Relaxed structures: MgO

In MgO, one O atom in 24 (site 1 of 3) was replaced by N, F or S. All runs used one cell of 48 atoms, in which the atoms and the lattice relaxed.

MgO (Ibam), relaxed in r2SCAN:
{"group": "Ibam", "cell": {"a": 6.083, "b": 21.39, "c": 4.168}, "sites": [["Mg", "8j", 0.165, 0.1282, 0.5], ["Mg", "8j", 0.1657, 0.2906, 0.5], ["Mg", "8j", 0.1671, 0.4524, 0.5], ["O", "8j", 0.1656, 0.1283, 0], ["O", "8j", 0.1658, 0.2906, 0], ["O", "8j", 0.1713, 0.4525, 0]]}

MgO (Ibam), relaxed in PBEsol:
{"group": "Ibam", "cell": {"a": 6.104, "b": 21.438, "c": 4.176}, "sites": [["Mg", "8j", 0.165, 0.1282, 0.5], ["Mg", "8j", 0.1657, 0.2906, 0.5], ["Mg", "8j", 0.1668, 0.4524, 0.5], ["O", "8j", 0.1654, 0.1283, 0], ["O", "8j", 0.1657, 0.2906, 0], ["O", "8j", 0.1712, 0.4525, 0]]}

N substituting for O (site 1 of 3) in MgO (Ibam), 1 in 24, spin-polarized, relaxed in r2SCAN:
48
Lattice="6.0984 -0.0163 -4.175 6.1058 0.0061 4.1859 3.0619 -10.6955 2.0642" pbc="T T T"
Mg 8.159 -7.97 -2.108
O 7.117 -6.241 -2.113
Mg 8.141 -4.508 -2.108
Mg 5.07 -2.753 -2.094
O 7.102 -2.76 -2.089
O 4.108 -1.008 -2.084
Mg 8.126 -1.017 -2.07
Mg 7.14 -9.679 -0.017
O 11.172 -9.68 0.001
O 8.161 -7.962 -0.018
Mg 10.17 -7.959 -0.012
O 5.101 -6.219 -0.017
Mg 7.119 -6.239 -0.019
O 11.205 -6.228 -0.017
Mg 4.058 -4.489 -0.02
O 8.156 -4.514 -0.038
Mg 10.173 -4.501 -0.016
Mg 7.095 -2.79 -0.049
O 11.188 -2.758 0.011
O 5.074 -2.747 -0.02
O 2.017 -0.992 0.038
Mg 4.073 -1.011 0.012
O 8.09 -1.041 0.028
Mg 10.164 -1.028 0.014
Mg 5.108 -9.661 2.083
O 7.164 -9.677 2.08
Mg 11.197 -9.68 2.087
O 13.255 -9.687 2.077
Mg 8.166 -7.961 2.078
O 10.175 -7.955 2.08
O 4.074 -7.946 2.074
Mg 5.107 -6.209 2.07
O 7.128 -6.24 2.071
Mg 11.209 -6.226 2.077
O 4.051 -4.488 2.066
Mg 8.169 -4.514 2.053
O 10.18 -4.505 2.078
Mg 5.058 -2.739 2.08
N 7.114 -2.747 2.086
O 4.069 -1.015 2.105
Mg 8.157 -0.99 2.135
Mg 7.133 -9.673 4.169
O 11.192 -9.661 4.174
O 8.163 -7.948 4.168
Mg 10.175 -7.948 4.171
Mg 7.121 -6.216 4.157
O 8.131 -4.46 4.16
Mg 7.111 -2.7 4.228

N substituting for O (site 1 of 3) in MgO (Ibam), 1 in 24, spin-polarized, relaxed in PBEsol:
48
Lattice="6.1179 -0.0171 -4.1835 6.125 0.0038 4.1939 3.0741 -10.7215 2.0702" pbc="T T T"
Mg 8.187 -7.989 -2.111
O 7.141 -6.256 -2.116
Mg 8.167 -4.518 -2.108
Mg 5.087 -2.761 -2.098
O 7.124 -2.767 -2.094
O 4.122 -1.011 -2.089
Mg 8.153 -1.024 -2.079
Mg 7.163 -9.703 -0.016
O 11.209 -9.707 0.002
O 8.189 -7.983 -0.017
Mg 10.204 -7.98 -0.011
Mg 7.143 -6.255 -0.016
O 5.12 -6.235 -0.015
O 11.242 -6.245 -0.015
Mg 4.073 -4.5 -0.018
O 8.183 -4.526 -0.036
Mg 10.204 -4.514 -0.014
O 5.091 -2.754 -0.021
Mg 7.119 -2.795 -0.043
O 11.225 -2.767 0.012
O 2.023 -0.996 0.036
Mg 4.084 -1.016 0.011
O 8.119 -1.043 0.023
Mg 10.199 -1.032 0.013
Mg 5.127 -9.685 2.086
O 7.188 -9.702 2.085
Mg 11.237 -9.702 2.093
O 13.299 -9.713 2.082
O 4.089 -7.967 2.079
Mg 8.194 -7.981 2.083
O 10.208 -7.976 2.086
O 7.152 -6.256 2.077
Mg 5.125 -6.224 2.075
Mg 11.246 -6.243 2.083
O 4.064 -4.499 2.071
Mg 8.192 -4.519 2.061
O 10.211 -4.517 2.084
N 7.137 -2.754 2.09
Mg 5.083 -2.747 2.085
O 4.082 -1.019 2.109
Mg 8.181 -0.999 2.136
Mg 7.156 -9.699 4.178
O 11.229 -9.688 4.183
O 8.191 -7.97 4.178
Mg 10.21 -7.97 4.181
Mg 7.143 -6.235 4.166
O 8.16 -4.477 4.173
Mg 7.134 -2.714 4.23

F substituting for O (site 1 of 3) in MgO (Ibam), 1 in 24, relaxed in r2SCAN:
48
Lattice="6.1321 0.009 -4.1732 6.1316 0.009 4.1724 3.05 -10.7235 2.0862" pbc="T T T"
Mg 8.177 -7.975 -2.09
O 7.142 -6.213 -2.087
Mg 8.174 -4.506 -2.087
O 7.141 -2.751 -2.087
Mg 5.107 -2.738 -2.087
O 4.11 -1.029 -2.087
Mg 8.147 -0.974 -2.087
Mg 7.147 -2.734 -0.087
Mg 7.174 -9.683 -0.002
O 11.209 -9.683 0
Mg 10.191 -7.964 0
O 8.176 -7.947 -0.001
O 5.106 -6.222 0
Mg 7.124 -6.235 -0.002
O 11.238 -6.217 -0.001
Mg 4.085 -4.494 0
O 8.166 -4.462 0.039
Mg 10.217 -4.487 -0.001
O 5.153 -2.761 0.041
O 11.285 -2.752 -0.042
O 2.021 -1.051 -0.046
Mg 4.114 -0.996 -0.001
O 8.153 -1.041 0.045
Mg 10.246 -0.986 0
Mg 5.084 -9.686 2.086
O 7.144 -9.691 2.089
Mg 11.216 -9.675 2.086
O 13.276 -9.678 2.083
O 4.059 -7.956 2.087
Mg 8.175 -7.986 2.089
O 10.192 -7.941 2.085
Mg 5.102 -6.244 2.086
O 7.129 -6.234 2.086
Mg 11.25 -6.231 2.086
Mg 8.243 -4.6 2.086
O 4.049 -4.501 2.087
O 10.226 -4.472 2.085
F 7.138 -2.785 2.086
Mg 4.987 -2.742 2.086
O 4.053 -1.028 2.086
Mg 8.205 -0.906 2.086
O 8.166 -4.462 4.133
Mg 7.151 -9.694 4.174
O 11.249 -9.643 4.172
O 8.17 -7.951 4.173
Mg 10.191 -7.958 4.172
Mg 7.124 -6.235 4.174
Mg 7.147 -2.734 4.259

F substituting for O (site 1 of 3) in MgO (Ibam), 1 in 24, relaxed in PBEsol:
48
Lattice="6.1424 0.0089 -4.1842 6.1418 0.0088 4.1833 3.0553 -10.7608 2.0917" pbc="T T T"
Mg 8.19 -8.001 -2.095
O 7.155 -6.237 -2.093
Mg 8.187 -4.523 -2.092
O 7.154 -2.758 -2.092
Mg 5.115 -2.748 -2.093
O 4.123 -1.027 -2.093
Mg 8.162 -0.979 -2.092
Mg 7.161 -2.746 -0.088
Mg 7.184 -9.715 -0.002
O 11.224 -9.72 0
O 8.189 -7.978 -0.001
Mg 10.208 -7.991 -0.001
Mg 7.137 -6.258 -0.002
O 5.113 -6.245 0
O 11.256 -6.24 -0.001
Mg 4.093 -4.51 0
O 8.179 -4.479 0.039
Mg 10.235 -4.503 -0.001
O 5.16 -2.766 0.041
O 11.303 -2.757 -0.042
O 2.018 -1.049 -0.046
Mg 4.119 -1 -0.001
O 8.161 -1.04 0.045
Mg 10.261 -0.99 0
Mg 5.094 -9.719 2.091
O 7.16 -9.728 2.094
Mg 11.236 -9.709 2.091
O 13.302 -9.715 2.088
O 4.067 -7.987 2.092
Mg 8.188 -8.012 2.094
O 10.21 -7.972 2.091
Mg 5.11 -6.267 2.092
O 7.142 -6.258 2.091
Mg 11.268 -6.254 2.091
Mg 8.257 -4.619 2.091
O 4.057 -4.518 2.092
O 10.246 -4.488 2.091
Mg 4.99 -2.753 2.092
F 7.149 -2.785 2.091
O 4.068 -1.024 2.092
Mg 8.223 -0.913 2.091
O 8.179 -4.479 4.143
Mg 7.159 -9.725 4.184
O 11.261 -9.682 4.182
O 8.184 -7.982 4.183
Mg 10.208 -7.984 4.183
Mg 7.137 -6.257 4.184
Mg 7.161 -2.746 4.27

S substituting for O (site 1 of 3) in MgO (Ibam), 1 in 24, relaxed in r2SCAN:
48
Lattice="6.1543 0.0118 -4.2281 6.1542 0.012 4.2279 3.0562 -10.7939 2.1137" pbc="T T T"
Mg 8.239 -8.037 -2.12
O 7.158 -6.335 -2.115
Mg 8.202 -4.606 -2.115
Mg 5.019 -2.757 -2.114
O 7.145 -2.76 -2.114
O 4.127 -0.953 -2.115
Mg 8.168 -0.912 -2.114
Mg 7.142 -2.749 -0.168
O 8.222 -4.601 -0.051
O 5.02 -2.756 -0.056
Mg 7.212 -9.725 -0.004
O 11.283 -9.662 0
O 8.242 -8.03 -0.004
Mg 10.247 -7.97 -0.007
O 5.153 -6.265 0.008
Mg 7.168 -6.316 -0.012
O 11.306 -6.255 -0.009
Mg 4.091 -4.547 0.002
Mg 10.245 -4.535 -0.002
Mg 4.065 -0.994 -0.002
Mg 10.22 -0.98 0.002
O 1.997 -0.936 0.049
O 8.151 -0.924 -0.049
O 11.175 -2.745 0.055
O 7.215 -9.757 2.12
Mg 5.158 -9.688 2.135
Mg 11.311 -9.678 2.092
O 13.368 -9.736 2.107
Mg 8.239 -8.062 2.12
O 4.096 -7.99 2.113
O 10.246 -7.981 2.115
O 7.178 -6.368 2.115
Mg 5.153 -6.261 2.113
Mg 11.315 -6.277 2.114
Mg 8.325 -4.773 2.114
O 4.057 -4.557 2.114
O 10.277 -4.578 2.113
Mg 4.845 -2.761 2.115
S 7.143 -2.798 2.114
O 4.049 -0.993 2.115
Mg 8.268 -0.803 2.114
Mg 7.179 -9.751 4.231
O 11.316 -9.638 4.227
O 8.237 -8.042 4.231
Mg 10.249 -7.971 4.234
Mg 7.168 -6.319 4.239
O 8.222 -4.602 4.277
Mg 7.142 -2.749 4.396
